Crystal record: MnCrFe4Pt2Pd4 (P-1)

MnCrFe4Pt2Pd4 was modelled from MnFe2PtNi2 (C2/m; itself made from NiFe by substitution) by replacing Ni by Pd, then replacing 50% of the Mn by Cr in an ordered pattern.

Quantum ESPRESSO relaxed the cell in PBEsol, with GBRV 1.5 ultrasoft PBEsol pseudopotentials, cutoffs of 45 Ry for the orbitals and 360 Ry for the density, and Gaussian smearing of 0.1 eV. That geometry also served for r2SCAN (VASP). A copy was also relaxed with the machine-learned potential PET-OMat-S.

Computing times, on virtual CPUs of a shared Intel Xeon server
Method | k-points | One run
PBEsol (Quantum ESPRESSO) | 8×6×5 | 16 min on 16 CPUs
r2SCAN (VASP) | 8×6×5 | not given
PET-OMat-S | n/a | under 1 s on 1 CPU
PBEsol+DMFT (w2dynamics) | 8×6×6 | not given
One run is the wall time to compute the 12-atom cell from scratch, at fixed geometry with those k-points, plus any analysis of its bands, orbitals and charges, which differs between methods. DMFT's k-points and times are for primitive cells, which can have fewer atoms, and one run covers its bands and all the iterations of its loop.

The formation energy's elemental references include antiferromagnetic fcc Mn. The spins were started parallel, and another order may lie lower.

The crystal is triclinic (P-1). Its primitive cell in extended XYZ format, in Å:
12
Lattice="4.1517 -1.9259 0.0618 2.5879 1.9226 5.1136 -1.5619 -3.851 5.0543" pbc="T T T"
Cr 0 0 0
Mn 2.589 -1.927 5.115
Fe 1.678 -0.002 3.322
Fe 4.26 -1.927 8.428
Fe 3.5 -3.852 6.907
Fe 0.917 -1.927 1.802
Pd 4.191 0.002 4.329
Pd 0.026 -1.928 4.267
Pd 0.987 -3.857 5.901
Pd 5.152 -1.926 5.963
Pt 3.383 -1.924 2.575
Pt 1.795 -1.93 7.654

At 0 K, PET-OMat-S finds no imaginary vibration in a supercell of 24 atoms.

Property | PBEsol | PET-OMat-S | r2SCAN
Formation energy (eV/atom) | −0.056 | −0.120 | n/a
Spin moment per atom (μB) | 1.63 | n/a | 1.79
Volume per atom (Å³) | 13.52 | 14.19 | n/a
Bulk modulus (GPa) | n/a | 140 | n/a

It has no band gap in PBEsol, and the states at the Fermi level are mainly Fe d and Cr d. Dynamical mean-field theory (PBEsol+DMFT in w2dynamics; U = 4.5 eV and J = 0.7 eV on Cr d; U = 6.6 eV and J = 0.82 eV on Fe d; U = 6 eV and J = 0.76 eV on Mn d; U = 5.1 eV and J = 0.7 eV on Pd d) describes the paramagnet at 600 K. Such results depend on U and J. The paramagnet is a bad metal, in which d electrons of Cr and Mn and Fe scatter too strongly to form quasiparticles, so it has no mass enhancement. It has unscreened d moments of up to 3.9 μB.